Relaxed structures: Ba2SrHf2O7

In Ba2SrHf2O7, one Ba atom in 4 was replaced by Ca or La. All runs used one cell of 24 atoms, in which the atoms and the lattice relaxed.

Ba2SrHf2O7 (I4/mmm), relaxed in optB88-vdW (CP2K):
{"group": "I4/mmm", "cell": {"a": 4.147, "c": 21.864}, "sites": [["Ba", "4e", 0, 0, 0.1853], ["Hf", "4e", 0, 0, 0.4059], ["O", "2b", 0, 0, 0.5], ["O", "4e", 0, 0, 0.3098], ["O", "8g", 0, 0.5, 0.092], ["Sr", "2a", 0, 0, 0]]}

Ca substituting for Ba in Ba2SrHf2O7 (I4/mmm), 1 in 4, relaxed in r2SCAN (our DFT code):
24
Lattice="4.1308 4.1308 0 -4.1312 4.1312 0 -2.0656 2.0656 10.6882" pbc="T T T"
Sr -4.131 4.131 0.004
O -2.066 6.197 0.02
O 0 2.02 2.07
Hf -2.066 2.066 2.069
O -2.111 4.131 2.07
O 2.111 4.131 2.07
Hf -2.066 6.197 2.084
O 0 6.242 2.07
Ca -4.131 4.131 3.826
Ba 0 4.131 3.995
O -2.066 2.066 4.137
O -2.066 6.197 4.146
O -4.131 4.131 6.456
O 0 4.131 6.576
Ba -2.066 2.066 6.668
Ba -2.066 6.197 6.668
Hf -4.131 4.131 8.598
Hf 0 4.131 8.64
O -2.069 4.137 8.697
O -4.126 6.193 8.697
O -0.006 6.2 8.697
O -2.062 8.257 8.697
Sr -2.066 6.197 10.621
O -4.131 4.131 10.684

Ca substituting for Ba in Ba2SrHf2O7 (I4/mmm), 1 in 4, relaxed in PBEsol (our DFT code):
24
Lattice="4.117 4.117 0 -4.1175 4.1175 0 -2.0588 2.0588 10.5961" pbc="T T T"
Sr -4.118 4.118 0.019
O -2.059 6.176 0.017
O 0 2.016 2.055
Hf -2.059 2.059 2.061
O -2.101 4.117 2.055
O 2.101 4.117 2.055
Hf -2.059 6.176 2.077
O 0 6.218 2.055
Ca -4.118 4.118 3.84
Ba 0 4.117 3.951
O -2.059 2.059 4.122
O -2.059 6.176 4.132
O -4.118 4.118 6.368
O 0 4.117 6.495
Ba -2.059 2.059 6.619
Ba -2.059 6.176 6.619
Hf -4.118 4.118 8.51
O -2.063 4.124 8.609
Hf 0 4.117 8.554
O -4.111 6.172 8.609
O -0.007 6.18 8.609
O -2.055 8.228 8.609
Sr -2.059 6.176 10.528
O -4.118 4.118 10.586

Ca substituting for Ba in Ba2SrHf2O7 (I4/mmm), 1 in 4, relaxed in optB88-vdW (CP2K):
24
Lattice="4.1299 4.1299 0 -4.1301 4.1301 0 -2.065 2.065 10.7715" pbc="T T T"
Sr -4.13 4.13 0.01
O -2.065 6.195 0.021
O 0 2.022 2.06
Hf -2.065 2.065 2.071
O -2.108 4.13 2.06
O 2.108 4.13 2.06
Hf -2.065 6.195 2.085
O 0 6.238 2.06
Ca -4.13 4.13 3.863
Ba 0 4.13 4.027
O -2.065 2.065 4.133
O -2.065 6.195 4.142
O -4.13 4.13 6.525
Ba -2.065 2.065 6.73
O 0 4.13 6.663
Ba -2.065 6.195 6.73
Hf -4.13 4.13 8.693
Hf 0 4.13 8.729
O -2.07 4.136 8.774
O -4.124 6.19 8.774
O -0.006 6.2 8.774
O -2.06 8.254 8.774
Sr -2.065 6.195 10.73
O -4.13 4.13 10.766

La substituting for Ba in Ba2SrHf2O7 (I4/mmm), 1 in 4, spin-polarized, relaxed in r2SCAN (our DFT code):
24
Lattice="4.1311 4.1311 0 -4.1309 4.1309 0 -2.0655 2.0655 10.7394" pbc="T T T"
O -2.065 6.196 0.011
O -0.001 2.013 2.069
Hf -2.065 2.065 2.057
O -2.118 4.13 2.069
O 2.118 4.132 2.069
Hf -2.065 6.196 2.061
O 0.001 6.249 2.069
La -4.131 4.131 4.007
O -2.065 2.065 4.14
Ba 0 4.131 4.059
O -2.065 6.196 4.145
O -4.131 4.131 6.452
O 0 4.131 6.625
Ba -2.065 2.065 6.688
Ba -2.065 6.196 6.686
Hf -4.131 4.131 8.667
O -2.073 4.136 8.741
Hf 0 4.131 8.669
O -4.126 6.189 8.741
O -0.005 6.204 8.741
O -2.058 8.257 8.741
Sr -2.065 2.065 10.723
O -4.131 4.131 10.727
Sr -2.065 6.196 10.656

La substituting for Ba in Ba2SrHf2O7 (I4/mmm), 1 in 4, spin-polarized, relaxed in PBEsol (our DFT code):
24
Lattice="4.1172 4.1172 0 -4.117 4.117 0 -2.0585 2.0585 10.6437" pbc="T T T"
O -2.058 6.176 0.015
Hf -2.059 2.059 2.046
O -0.001 1.997 2.089
O -2.12 4.116 2.089
O 2.121 4.118 2.089
Hf -2.058 6.176 2.055
O 0.001 6.238 2.089
La -4.117 4.117 3.924
Ba 0 4.117 4.008
O -2.059 2.059 4.131
O -2.058 6.176 4.138
O -4.117 4.117 6.372
O 0 4.117 6.539
Ba -2.059 2.059 6.637
Ba -2.058 6.176 6.633
Hf -4.117 4.117 8.56
Hf 0 4.117 8.576
O -2.065 4.123 8.662
O -4.111 6.169 8.662
O -0.006 6.183 8.662
O -2.051 8.228 8.662
Sr -2.058 6.176 10.506
Sr -2.059 2.059 10.593
O -4.117 4.117 10.633
